Relaxed structures: Nb2WCN2

Films of Nb2WCN2 with (010) faces were cut to different thicknesses. Each has the bulk's composition, and bare surfaces. Indices refer to the conventional cell of the ordered crystal (Amm2). On the hexagonal axes of the simpler crystal in which C and N aren't told apart, (010) is of the type {10-10}. The in-plane lattice was held at the bulk's, and all atoms relaxed.

The (010) surface of Nb2WCN2 (Amm2), 4.4 Å film, relaxed in PBE (VASP):
6
Lattice="2.868 0 0 0 5.1151 0 0 0 15.9562" pbc="T T F"
Nb 1.434 0.099 6.596
N 0 1.64 6.657
W 1.434 2.549 7.978
C 0 4.202 7.978
N 0 1.64 9.299
Nb 1.434 0.099 9.36

The (010) surface of Nb2WCN2 (Amm2), 8.9 Å film, relaxed in PBE (VASP):
12
Lattice="2.868 0 0 0 5.1151 0 0 0 20.3869" pbc="T T F"
Nb 1.434 0.101 6.589
N 0 1.63 6.683
W 1.434 2.556 7.971
C 0 4.207 7.954
N 0 1.729 9.441
Nb 1.434 0.007 9.458
Nb 1.434 2.565 10.928
N 0 4.286 10.945
C 0 1.649 12.433
W 1.434 5.114 12.416
N 0 4.188 13.704
Nb 1.434 2.659 13.798

The (010) surface of Nb2WCN2 (Amm2), 13.3 Å film, relaxed in PBE (VASP):
18
Lattice="2.868 0 0 0 5.1151 0 0 0 24.8176" pbc="T T F"
Nb 1.434 0.098 6.585
N 0 1.628 6.681
W 1.434 2.556 7.968
C 0 4.208 7.952
N 0 1.727 9.441
Nb 1.434 0.004 9.456
Nb 1.434 2.565 10.93
N 0 4.283 10.96
W 1.434 0.01 12.409
C 0 1.656 12.409
Nb 1.434 2.565 13.888
N 0 4.283 13.857
Nb 1.434 0.004 15.361
N 0 1.727 15.376
W 1.434 2.556 16.849
C 0 4.208 16.866
N 0 1.628 18.136
Nb 1.434 0.098 18.233

The (010) surface of Nb2WCN2 (Amm2), 17.7 Å film, relaxed in PBE (VASP):
24
Lattice="2.868 0 0 0 5.1151 0 0 0 29.2483" pbc="T T F"
Nb 1.434 0.099 6.586
N 0 1.629 6.679
C 0 4.207 7.95
W 1.434 2.556 7.967
N 0 1.726 9.441
Nb 1.434 0.004 9.456
Nb 1.434 2.564 10.929
N 0 4.282 10.962
W 1.434 0.009 12.41
C 0 1.657 12.409
Nb 1.434 2.562 13.887
N 0 4.281 13.857
Nb 1.434 0.004 15.362
N 0 1.723 15.392
W 1.434 2.566 16.838
C 0 4.215 16.839
Nb 1.434 0.006 18.319
N 0 1.724 18.286
Nb 1.434 2.561 19.792
N 0 4.284 19.807
C 0 1.65 21.299
W 1.434 5.114 21.281
N 0 4.187 22.569
Nb 1.434 2.657 22.663
